Relaxed structures: Ca3In

Biaxial strain was applied to Ca3In in the (001) plane. Positive strain is tensile. The atoms and the rest of the lattice relaxed, so that the only stress is the imposed one.

Ca3In (Fm-3m), unstable to distortion according to a learned potential, relaxed in WC (SIESTA):
{"group": "Fm-3m", "cell": {"a": 7.916}, "sites": [["Ca", "4b", 0, 0, 0.5], ["Ca", "8c", 0.25, 0.25, 0.25], ["In", "4a", 0, 0, 0]]}

Ca3In (Fm-3m), -2% biaxial strain in the (001) plane, relaxed in r2SCAN (VASP):
{"group": "I4/mmm", "cell": {"a": 5.578, "c": 8.266}, "sites": [["Ca", "2b", 0, 0, 0.5], ["Ca", "4d", 0, 0.5, 0.25], ["In", "2a", 0, 0, 0]]}

Ca3In (Fm-3m), -2% biaxial strain in the (001) plane, relaxed in PBEsol (VASP):
{"group": "I4/mmm", "cell": {"a": 5.499, "c": 8.16}, "sites": [["Ca", "2b", 0, 0, 0.5], ["Ca", "4d", 0, 0.5, 0.25], ["In", "2a", 0, 0, 0]]}

Ca3In (Fm-3m), -2% biaxial strain in the (001) plane, relaxed in WC (SIESTA):
{"group": "I4/mmm", "cell": {"a": 5.485, "c": 8.151}, "sites": [["Ca", "2b", 0, 0, 0.5], ["Ca", "4d", 0, 0.5, 0.25], ["In", "2a", 0, 0, 0]]}

Ca3In (Fm-3m), -1% biaxial strain in the (001) plane, relaxed in r2SCAN (VASP):
{"group": "I4/mmm", "cell": {"a": 5.635, "c": 8.154}, "sites": [["Ca", "2b", 0, 0, 0.5], ["Ca", "4d", 0, 0.5, 0.25], ["In", "2a", 0, 0, 0]]}

Ca3In (Fm-3m), -1% biaxial strain in the (001) plane, relaxed in PBEsol (VASP):
{"group": "I4/mmm", "cell": {"a": 5.555, "c": 8.043}, "sites": [["Ca", "2b", 0, 0, 0.5], ["Ca", "4d", 0, 0.5, 0.25], ["In", "2a", 0, 0, 0]]}

Ca3In (Fm-3m), -1% biaxial strain in the (001) plane, relaxed in WC (SIESTA):
{"group": "I4/mmm", "cell": {"a": 5.541, "c": 8.027}, "sites": [["Ca", "2b", 0, 0, 0.5], ["Ca", "4d", 0, 0.5, 0.25], ["In", "2a", 0, 0, 0]]}

Ca3In (Fm-3m), +1% biaxial strain in the (001) plane, relaxed in r2SCAN (VASP):
{"group": "I4/mmm", "cell": {"a": 5.749, "c": 7.955}, "sites": [["Ca", "2b", 0, 0, 0.5], ["Ca", "4d", 0, 0.5, 0.25], ["In", "2a", 0, 0, 0]]}

Ca3In (Fm-3m), +1% biaxial strain in the (001) plane, relaxed in PBEsol (VASP):
{"group": "I4/mmm", "cell": {"a": 5.667, "c": 7.837}, "sites": [["Ca", "2b", 0, 0, 0.5], ["Ca", "4d", 0, 0.5, 0.25], ["In", "2a", 0, 0, 0]]}

Ca3In (Fm-3m), +1% biaxial strain in the (001) plane, relaxed in WC (SIESTA):
{"group": "I4/mmm", "cell": {"a": 5.653, "c": 7.818}, "sites": [["Ca", "2b", 0, 0, 0.5], ["Ca", "4d", 0, 0.5, 0.25], ["In", "2a", 0, 0, 0]]}

Ca3In (Fm-3m), +2% biaxial strain in the (001) plane, relaxed in r2SCAN (VASP):
{"group": "I4/mmm", "cell": {"a": 5.806, "c": 7.869}, "sites": [["Ca", "2b", 0, 0, 0.5], ["Ca", "4d", 0, 0.5, 0.25], ["In", "2a", 0, 0, 0]]}

Ca3In (Fm-3m), +2% biaxial strain in the (001) plane, relaxed in PBEsol (VASP):
{"group": "I4/mmm", "cell": {"a": 5.723, "c": 7.748}, "sites": [["Ca", "2b", 0, 0, 0.5], ["Ca", "4d", 0, 0.5, 0.25], ["In", "2a", 0, 0, 0]]}

Ca3In (Fm-3m), +2% biaxial strain in the (001) plane, relaxed in WC (SIESTA):
{"group": "I4/mmm", "cell": {"a": 5.709, "c": 7.733}, "sites": [["Ca", "2b", 0, 0, 0.5], ["Ca", "4d", 0, 0.5, 0.25], ["In", "2a", 0, 0, 0]]}

Ca3In (Fm-3m), +2% biaxial strain in the (001) plane, other dimensions held, relaxed in r2SCAN (VASP):
{"group": "I4/mmm", "cell": {"a": 5.806, "c": 8.05}, "sites": [["Ca", "2b", 0, 0, 0.5], ["Ca", "4d", 0, 0.5, 0.25], ["In", "2a", 0, 0, 0]]}

Ca3In (Fm-3m), +2% biaxial strain in the (001) plane, other dimensions held, relaxed in PBEsol (VASP):
{"group": "I4/mmm", "cell": {"a": 5.723, "c": 7.935}, "sites": [["Ca", "2b", 0, 0, 0.5], ["Ca", "4d", 0, 0.5, 0.25], ["In", "2a", 0, 0, 0]]}

Ca3In (Fm-3m), +2% biaxial strain in the (001) plane, other dimensions held, relaxed in WC (SIESTA):
{"group": "I4/mmm", "cell": {"a": 5.709, "c": 7.915}, "sites": [["Ca", "2b", 0, 0, 0.5], ["Ca", "4d", 0, 0.5, 0.25], ["In", "2a", 0, 0, 0]]}
